Relaxed structures: PtNiSi

In PtNiSi at 10 GPa, every Si atom was replaced by Ge or Sn. Each began in the structure of PtNiSi, and the atoms and the lattice relaxed at 10 GPa within its symmetry.

PtNiGe (P63/mmc), at 10 GPa, relaxed in PBEsol (VASP):
{"group": "P6_3/mmc", "cell": {"a": 4.037, "c": 5.385}, "sites": [["Ge", "2d", "1/3", "2/3", 0.75], ["Ni", "2c", "1/3", "2/3", 0.25], ["Pt", "2a", 0, 0, 0]]}

PtNiSn (P63/mmc), at 10 GPa, relaxed in PBEsol (VASP):
{"group": "P6_3/mmc", "cell": {"a": 4.282, "c": 5.401}, "sites": [["Ni", "2c", "1/3", "2/3", 0.25], ["Pt", "2a", 0, 0, 0], ["Sn", "2d", "1/3", "2/3", 0.75]]}
